Relaxed structures: YScInN3

In YScInN3, one In atom in 4 was replaced by Ga, Hg or Pb. All runs used one cell of 24 atoms, in which the atoms and the lattice relaxed.

Ga substituting for In in YScInN3 (P3m1), 1 in 4, relaxed in r2SCAN (VASP):
{"group": "P3m1", "cell": {"a": 6.64, "c": 7.954}, "sites": [["Ga", "1a", 0, 0, 0.0001], ["In", "3d", 0.0004, 0.5002, 0.9944], ["N", "1a", 0, 0, 0.5116], ["N", "1b", "1/3", "2/3", 0.1603], ["N", "1c", "2/3", "1/3", 0.8246], ["N", "3d", 0.0006, 0.5003, 0.5107], ["N", "3d", 0.1625, 0.3251, 0.8294], ["N", "3d", 0.3236, 0.1618, 0.154], ["Sc", "1b", "1/3", "2/3", 0.6734], ["Sc", "3d", 0.3302, 0.1651, 0.6774], ["Y", "1c", "2/3", "1/3", 0.334], ["Y", "3d", 0.1662, 0.3324, 0.3328]]}

Ga substituting for In in YScInN3 (P3m1), 1 in 4, relaxed in PBEsol (VASP):
{"group": "P3m1", "cell": {"a": 6.606, "c": 7.887}, "sites": [["Ga", "1a", 0, 0, 0.0005], ["In", "3d", 0.0004, 0.5002, 0.9946], ["N", "1a", 0, 0, 0.5117], ["N", "1b", "1/3", "2/3", 0.1613], ["N", "1c", "2/3", "1/3", 0.823], ["N", "3d", 0.0004, 0.5002, 0.5106], ["N", "3d", 0.1626, 0.3252, 0.828], ["N", "3d", 0.3232, 0.1616, 0.1545], ["Sc", "1b", "1/3", "2/3", 0.6743], ["Sc", "3d", 0.3305, 0.1652, 0.6774], ["Y", "1c", "2/3", "1/3", 0.3336], ["Y", "3d", 0.1663, 0.3325, 0.3334]]}

Hg substituting for In in YScInN3 (P3m1), 1 in 4, spin-polarized, relaxed in r2SCAN (VASP):
{"group": "P3m1", "cell": {"a": 6.717, "c": 8.012}, "sites": [["Hg", "1a", 0, 0, 0.9976], ["In", "3d", 0.5003, 0.0006, 0.9949], ["N", "1a", 0, 0, 0.5112], ["N", "1b", "1/3", "2/3", 0.1583], ["N", "1c", "2/3", "1/3", 0.8256], ["N", "3d", 0.0015, 0.5007, 0.5107], ["N", "3d", 0.1717, 0.3433, 0.8184], ["N", "3d", 0.3456, 0.1728, 0.1663], ["Sc", "1b", "1/3", "2/3", 0.6689], ["Sc", "3d", 0.3295, 0.1648, 0.6767], ["Y", "1c", "2/3", "1/3", 0.3422], ["Y", "3d", 0.166, 0.332, 0.3317]]}

Hg substituting for In in YScInN3 (P3m1), 1 in 4, spin-polarized, relaxed in PBEsol (VASP) (doubtful):
{"group": "P3m1", "cell": {"a": 6.679, "c": 7.94}, "sites": [["Hg", "1a", 0, 0, 0.998], ["In", "3d", 0.5003, 0.0005, 0.995], ["N", "1a", 0, 0, 0.5113], ["N", "1b", "1/3", "2/3", 0.1593], ["N", "1c", "2/3", "1/3", 0.8236], ["N", "3d", 0.0018, 0.5009, 0.5108], ["N", "3d", 0.1717, 0.3434, 0.8171], ["N", "3d", 0.3457, 0.1729, 0.1671], ["Sc", "1b", "1/3", "2/3", 0.6689], ["Sc", "3d", 0.3291, 0.1645, 0.6773], ["Y", "1c", "2/3", "1/3", 0.3427], ["Y", "3d", 0.1659, 0.3318, 0.3315]]}

Pb substituting for In in YScInN3 (P3m1), 1 in 4, spin-polarized, relaxed in r2SCAN (VASP):
{"group": "P3m1", "cell": {"a": 6.719, "c": 8.107}, "sites": [["In", "3d", 0.0001, 0.5, 0.9954], ["N", "1a", 0, 0, 0.5105], ["N", "1b", "1/3", "2/3", 0.1583], ["N", "1c", "2/3", "1/3", 0.8271], ["N", "3d", 0.1712, 0.3424, 0.817], ["N", "3d", 0.3412, 0.1706, 0.1678], ["N", "3d", 0.5005, 0.001, 0.5108], ["Pb", "1a", 0, 0, 0.9953], ["Sc", "1b", "1/3", "2/3", 0.6719], ["Sc", "3d", 0.3347, 0.1673, 0.6718], ["Y", "1c", "2/3", "1/3", 0.3385], ["Y", "3d", 0.1671, 0.3341, 0.3366]]}

Pb substituting for In in YScInN3 (P3m1), 1 in 4, spin-polarized, relaxed in PBEsol (VASP):
{"group": "P3m1", "cell": {"a": 6.673, "c": 8.049}, "sites": [["In", "3d", 0.5, 0, 0.9955], ["N", "1a", 0, 0, 0.5104], ["N", "1b", "1/3", "2/3", 0.158], ["N", "1c", "2/3", "1/3", 0.827], ["N", "3d", 0.1701, 0.3403, 0.8152], ["N", "3d", 0.3394, 0.1697, 0.1689], ["N", "3d", 0.5007, 0.0013, 0.5113], ["Pb", "1a", 0, 0, 0.9953], ["Sc", "1b", "1/3", "2/3", 0.672], ["Sc", "3d", 0.3348, 0.1674, 0.6713], ["Y", "1c", "2/3", "1/3", 0.3385], ["Y", "3d", 0.1671, 0.3341, 0.3374]]}
